Relaxed structures: CsBiO3

In CsBiO3, every Cs atom was replaced by K or Rb. Each began in the structure of CsBiO3, and the atoms and the lattice relaxed within its symmetry.

CsBiO3 (Pm-3m), relaxed in PBEsol (Quantum ESPRESSO):
{"group": "Pm-3m", "cell": {"a": 4.342}, "sites": [["Bi", "1b", 0.5, 0.5, 0.5], ["Cs", "1a", 0, 0, 0], ["O", "3c", 0, 0.5, 0.5]]}

RbBiO3 (Pm-3m), relaxed in PBEsol (Quantum ESPRESSO):
{"group": "Pm-3m", "cell": {"a": 4.266}, "sites": [["Bi", "1b", 0.5, 0.5, 0.5], ["O", "3c", 0, 0.5, 0.5], ["Rb", "1a", 0, 0, 0]]}

RbBiO3 (Pm-3m), held on the lattice of CsBiO3, relaxed in PBEsol (Quantum ESPRESSO):
{"group": "Pm-3m", "cell": {"a": 4.342}, "sites": [["Bi", "1b", 0.5, 0.5, 0.5], ["O", "3c", 0, 0.5, 0.5], ["Rb", "1a", 0, 0, 0]]}
